ZrVN2 (P-6m2)

ZrVN2 was modelled from ZrMoN2 (P-6m2; itself made from NbN by substitution) by replacing Mo by V.

VASP relaxed the cell in PBE, with PBE PAW potentials (N, V_sv, Zr_sv), a 520 eV cutoff, Gaussian smearing of 0.1 eV. A copy was also relaxed with the machine-learned potential SevenNet-0.

Computing times, on virtual CPUs of a shared server
Method | k-points | One run
PBE (VASP) | 15×15×7 | 56 s on 1 CPU
MS2 (VASP) | 15×15×7 | 4.8 min on 1 CPU
SevenNet-0 | n/a | under 1 s on 1 CPU
One run is the wall time to compute the 4-atom cell from scratch, at fixed geometry with those k-points, plus any analysis of its bands, orbitals and charges, which differs between methods.

The density of states is a broadened average over interpolated bands, and can be 20% or more from the value at the Fermi level itself. The Fermi velocity is from interpolated bands, which at times puts it 10 to 20% too low.

Property | Method and value
Formation energy (eV/atom) | PBE gives −1.222, SevenNet-0 gives −1.216
Volume per atom (Å³) | PBE gives 10.36, SevenNet-0 gives 10.47
Bulk modulus (GPa) | SevenNet-0 gives 271
Density of states at E_F (states/eV per atom) | PBE gives 0.51
Highest phonon at Γ (cm⁻¹) | PBE gives 643, SevenNet-0 gives 579
Mean Fermi velocity (10⁵ m/s) | PBE gives 3.0

It has no band gap in PBE, and the states at the Fermi level are mainly Zr d and V d.

At 0 K, PBE finds no imaginary vibration at the zone centre.

The crystal is hexagonal (P-6m2). Its primitive cell in JSON:
{"lattice_angstrom": [[2.9842, 0.0, 0.0], [-1.4921, 2.5844, 0.0], [0.0, 0.0, 5.3744]], "species": ["N", "N", "Zr", "V"], "fractional": [[0.0, 0.0, 0.2711], [0.0, 0.0, 0.7289], [0.3333, 0.6667, 0.0], [0.6667, 0.3333, 0.5]]}